Relaxed structures: B2PSb

In B2PSb, a fraction x of the P atoms was replaced by As. Every composition used one cell of 12 atoms with 3 of these sites, and the atoms and the lattice relaxed.

B2AsSb (P3m1), relaxed in PBE (VASP):
{"group": "P3m1", "cell": {"a": 3.56, "c": 5.893}, "sites": [["As", "1c", "2/3", "1/3", 0.8715], ["B", "1b", "1/3", "2/3", 0.9855], ["B", "1c", "2/3", "1/3", 0.517], ["Sb", "1b", "1/3", "2/3", 0.376]]}
